Relaxed structures: Sn3SeTe2

Shear strain was applied to Sn3SeTe2 between [001] and [100]. The strain is the decrease of the right angle between them, in hundredths of a radian. Indices refer to the conventional cell of the ordered crystal (I4/mmm). On the cubic axes of the simpler crystal in which Se and Te aren't told apart, [001] is of the type <100> and [100] is of the type <110>. Only the atoms relaxed in the strained cells.

Sn3SeTe2 (I4/mmm), +1.8% shear strain between [001] and [100], relaxed in PBEsol (VASP):
{"group": "C2/m", "cell": {"a": 18.958, "b": 4.375, "c": 4.375, "beta": 102.31}, "sites": [["Se", "2d", 0, 0.5, 0.5], ["Sn", "2a", 0, 0, 0], ["Sn", "4i", 0.1598, 0.5, 0.6592], ["Te", "4i", 0.1688, 0, 0.1691]]}

Sn3SeTe2 (I4/mmm), +3.6% shear strain between [001] and [100], relaxed in PBEsol (VASP):
{"group": "C2/m", "cell": {"a": 18.883, "b": 4.375, "c": 4.376, "beta": 101.33}, "sites": [["Se", "2d", 0, 0.5, 0.5], ["Sn", "2a", 0, 0, 0], ["Sn", "4i", 0.1596, 0.5, 0.657], ["Te", "4i", 0.1689, 0, 0.1685]]}

Sn3SeTe2 (I4/mmm), +5.4% shear strain between [001] and [100], relaxed in PBEsol (VASP):
{"group": "C2/m", "cell": {"a": 18.809, "b": 4.375, "c": 4.377, "beta": 100.34}, "sites": [["Se", "2d", 0, 0.5, 0.5], ["Sn", "2a", 0, 0, 0], ["Sn", "4i", 0.1595, 0.5, 0.656], ["Te", "4i", 0.1689, 0, 0.1686]]}
